Crystal record: SmCrB4 (Pbam)

The starting structure is Materials Project mp-1191882.

VASP relaxed the atoms and the lattice in PBE, with PBE PAW potentials (B, Cr_pv, Sm_3), a 520 eV cutoff, Gaussian smearing of 0.1 eV and 5×2×8 k-points along the computed cell's own vectors. The spins are collinear and spin–orbit coupling is left out, so no moment has an orbital part. An atom's moment is the part within a sphere round it, so the atoms' moments needn't add up to the cell's. In a test, such moments on V to Ni lay typically 0.2 to 0.4 μB from measured ordered moments. In a test, a search of spin orders like the one below ended with antiparallel spins for three in four known antiferromagnets, and with parallel ones for seven in eight ferromagnets.

Computing times, on virtual CPUs of a shared server
Method | k-points | Work | Runs | Total CPU time
PBE (VASP) | 5×2×8 | 1 cell of 24 atoms, relaxed | 7 | 3.7 h
A total includes any relaxation, mostly from another method's geometry, and further runs for band edges, spin states, other properties or references, whose cells and meshes can differ.

The 4f electrons of Sm are frozen in the core, as in Sm³⁺, so no computed moment includes theirs. By Hund's rules the free ion has 0.71 μB, from spin and orbit together, and a crystal's field can lower that. The PBE formation energy is against the pure elements, each relaxed by the same method, and has no fitted corrections. In a test on known compounds, such values lay typically 0.05 eV per atom from measured enthalpies, and over 0.18 in one case of ten. It doesn't show whether the crystal is stable against other compounds.

The crystal is orthorhombic (Pbam). Its 24-atom cell in POSCAR format:
SmCrB4
1.0
5.9994 0 0
0 11.6 0
0 0 3.5048
B Cr Sm
16 4 4
Direct
0.7781 0.1831 0.5
0.2219 0.8169 0.5
0.2781 0.3169 0.5
0.7219 0.6831 0.5
0.8601 0.0328 0.5
0.1399 0.9672 0.5
0.3601 0.4672 0.5
0.6399 0.5328 0.5
0.8878 0.454 0.5
0.1122 0.546 0.5
0.3878 0.046 0.5
0.6122 0.954 0.5
0.9751 0.3102 0.5
0.0249 0.6898 0.5
0.4751 0.1898 0.5
0.5249 0.8102 0.5
0.6224 0.0802 0
0.3776 0.9198 0
0.1224 0.4198 0
0.8776 0.5802 0
0.623 0.3489 0
0.377 0.6511 0
0.123 0.1511 0
0.877 0.8489 0

Spin moments in μB, without the 4f electrons of Sm, in the same order of atoms:
PBE: −0.02 0.02 0.02 −0.02 −0.02 0.02 0.02 −0.02 0.00 0.00 0.00 0.00 0.02 −0.02 −0.02 0.02 1.12 −1.12 −1.12 1.12 0.00 0.00 0.00 0.00

Net spin moment of the 24-atom cell, without the 4f electrons of Sm: PBE gives 0.00 μB
Formation energy: PBE gives −0.591 eV/atom
Volume: PBE gives 10.16 Å³ per atom

In PBE the state given has antiparallel spins that cancel, and a gap at the computed k-points. Its spins started with sizes of 3 μB on Cr. The crystal was first relaxed from a start with parallel spins, and two other patterns of signs were then tried at that geometry. The lower lay 42 meV per atom of Cr below the first state, so it was relaxed in its turn and is the one given. The first had no atom with a moment of 0.1 μB or more, with a net moment of 0.00 μB for this cell. An order that wasn't tried may lie lower. The relaxation kept the symmetry of the atoms and their starting spins. Any distortions of under 0.02 Å were then averaged out.